Relaxed structures: Pd2Ni2GeSi

In Pd2Ni2GeSi, every Pd atom was replaced by Co, Ru or Ir. Each began in the structure of Pd2Ni2GeSi, and the atoms and the lattice relaxed within its symmetry.

Co2Ni2GeSi (P4mm), spin-polarized, relaxed in r2SCAN:
{"group": "P4mm", "cell": {"a": 3.42, "c": 5.929}, "sites": [["Co", "1a", 0, 0, 0.3346], ["Co", "1b", 0.5, 0.5, 0.6297], ["Ge", "1a", 0, 0, 0.7232], ["Ni", "2c", 0, 0.5, 0.0011], ["Si", "1b", 0.5, 0.5, 0.258]]}

Co2Ni2GeSi (P4mm), held on the lattice of Pd2Ni2GeSi, spin-polarized, relaxed in r2SCAN:
{"group": "P4mm", "cell": {"a": 3.568, "c": 6.144}, "sites": [["Co", "1a", 0, 0, 0.349], ["Co", "1b", 0.5, 0.5, 0.6133], ["Ge", "1a", 0, 0, 0.7361], ["Ni", "2c", 0, 0.5, 0.0026], ["Si", "1b", 0.5, 0.5, 0.244]]}

Co2Ni2GeSi (P4mm), held on the lattice of Pd2Ni2GeSi, spin-polarized, relaxed in PBEsol:
{"group": "P4mm", "cell": {"a": 3.544, "c": 6.138}, "sites": [["Co", "1a", 0, 0, 0.3367], ["Co", "1b", 0.5, 0.5, 0.6267], ["Ge", "1a", 0, 0, 0.7255], ["Ni", "2c", 0, 0.5, 0.0022], ["Si", "1b", 0.5, 0.5, 0.2542]]}
